Magnetic moments of TbCo4Ni3O12 (Im-3)

The starting structure is that of NdRu4Cu3O12 (Im-3), with Nd replaced by Tb, Ru replaced by Co, and Cu replaced by Ni.

Method
VASP relaxed the atoms and the lattice in PBE+U, with PBE PAW potentials (O, Co, Ni_pv, Tb_3), a 520 eV cutoff, Gaussian smearing of 0.05 eV, U = 3.32 eV on Co d, U = 6.2 eV on Ni d and 5×5×5 k-points along the computed cell's own vectors. r2SCAN was run once at that geometry, with no U, from the same starting spins. The spins are collinear and spin–orbit coupling is left out, so no moment has an orbital part. An atom's moment is the part within a sphere round it, so the atoms' moments needn't add up to the cell's. In a test, such moments on V to Ni lay typically 0.2 to 0.4 μB from measured ordered moments. In a test, a search of spin orders like the one below ended with antiparallel spins for three in four known antiferromagnets, and with parallel ones for seven in eight ferromagnets.

Computing times, on virtual CPUs of a shared Intel Xeon server
Method | k-points | Work | Runs | Total CPU time
PBE+U (VASP) | 5×5×5 | 1 cell of 20 atoms, relaxed | 17 | 17 h
r2SCAN (VASP) | 5×5×5 | 1 cell of 20 atoms, fixed geometry | 1 | 40 min
A total includes any relaxation, mostly from another method's geometry, and further runs for band edges, spin states, other properties or references, whose cells and meshes can differ.

The 4f electrons of Tb are frozen in the core, as in Tb³⁺, so no computed moment includes theirs. By Hund's rules the free ion has 9 μB, from spin and orbit together, and a crystal's field can lower that. In a metal, r2SCAN tends to overstate moments. The PBE+U formation energy is against the pure elements, each relaxed by the same method but with no U on Co or Ni. It includes the fitted corrections of Wang et al. (2021) that the Materials Project uses: −0.687 eV for each O, −1.638 eV for each Co and −2.541 eV for each Ni. In a test on known compounds, such values lay typically 0.05 eV per atom from measured enthalpies, and over 0.18 in one case of ten. It doesn't show whether the crystal is stable against other compounds.

Results
Net spin moment of the 20-atom cell, without the 4f electrons of Tb: PBE+U gives 11.00 μB, r2SCAN gives 10.78 μB
Formation energy: PBE+U gives −1.476 eV/atom
Volume: PBE+U gives 9.60 Å³ per atom

In PBE+U the state given has parallel spins, and no gap or one of under 0.1 eV. Its spins started with sizes of 4 μB on Co and 3 μB on Ni. The crystal was first relaxed from a start with parallel spins, and two other patterns of signs were then tried at that geometry. The first state is the one given. The nearest other had antiparallel spins that don't cancel, with a net moment of 2.93 μB for this cell, and lay 74 meV per atom of Co or Ni above it. An order that wasn't tried may lie lower. The relaxation kept the symmetry of the atoms and their starting spins. Any distortions of under 0.02 Å were then averaged out.

Structure
The crystal is cubic, Im-3 (No. 204), with a = 7.268 Å. These and the sites are of the conventional cell, and the computed one has 20 atoms.

Element | Site | Position | Spin moment in PBE+U, without the 4f electrons of Tb (μB) | Spin moment in r2SCAN, without the 4f electrons of Tb (μB)
O | 24g | 0, 0.1793, 0.3007 | −0.07 | 0.03
Co | 8c | 1/4, 1/4, 1/4 | 1.72 | 1.61
Ni | 6b | 0, 0, 1/2 | 1.62 | 1.26
Tb | 2a | 0, 0, 0 | 0.02 | 0.01